Relaxed structures: In2GaP2As

In In2GaP2As, every P atom was replaced by N or Sb. Each began in the structure of In2GaP2As, and the atoms and the lattice relaxed within its symmetry.

In2GaN2As (P3m1), relaxed in PBEsol (VASP):
{"group": "P3m1", "cell": {"a": 3.582, "c": 9.442}, "sites": [["As", "1a", 0, 0, 0.7661], ["Ga", "1b", "1/3", "2/3", 0.3263], ["In", "1a", 0, 0, 0.049], ["In", "1c", "2/3", "1/3", 0.6079], ["N", "1b", "1/3", "2/3", 0.1203], ["N", "1c", "2/3", "1/3", 0.3804]]}
